Relaxed structures: Ni2AlSb

Films of Ni2AlSb with (110) faces were cut to different thicknesses. Each has the bulk's composition, and bare surfaces. Indices refer to the conventional cell of the ordered crystal (Pmm2). On the tetragonal axes of the simpler crystal in which Al and Ni aren't told apart, (110) is of the type {110}. The in-plane lattice was held at the bulk's, and all atoms relaxed.

The (110) surface of Ni2AlSb (Pmm2), 4.8 Å film, relaxed in PBE (VASP):
8
Lattice="5.1145 0 0 0 4.8427 0 0 0 15.4118" pbc="T T F"
Sb 0.828 0.162 6.123
Ni 3.387 0.172 6.528
Al 4.26 2.596 6.682
Ni 1.755 2.591 6.874
Ni 1.755 0.271 8.538
Al 4.26 0.266 8.73
Ni 3.387 2.69 8.884
Sb 0.828 2.699 9.288

The (110) surface of Ni2AlSb (Pmm2), 7.2 Å film, relaxed in PBE (VASP):
12
Lattice="5.1145 0 0 0 4.8427 0 0 0 17.8235" pbc="T T F"
Sb 0.85 0.159 6.304
Ni 1.8 2.569 6.6
Al 4.214 2.554 6.568
Ni 3.364 0.121 6.739
Ni 1.741 0.294 8.912
Al 4.265 0.294 8.912
Sb 0.844 2.715 8.912
Ni 3.382 2.715 8.912
Ni 3.364 0.466 11.085
Ni 1.8 2.861 11.223
Al 4.214 2.875 11.256
Sb 0.85 0.428 11.519

The (110) surface of Ni2AlSb (Pmm2), 9.6 Å film, relaxed in PBE (VASP):
16
Lattice="5.1145 0 0 0 4.8427 0 0 0 20.2353" pbc="T T F"
Sb 0.852 0.245 6.205
Ni 3.38 0.25 6.614
Al 4.207 2.673 6.639
Ni 1.805 2.663 6.671
Al 4.226 0.34 8.808
Ni 1.759 0.357 8.755
Sb 0.85 2.783 8.977
Ni 3.379 2.76 9.121
Ni 3.379 0.395 11.115
Sb 0.85 0.372 11.259
Al 4.226 2.816 11.427
Ni 1.759 2.798 11.481
Ni 1.805 0.492 13.565
Al 4.207 0.482 13.596
Ni 3.38 2.906 13.622
Sb 0.852 2.91 14.031
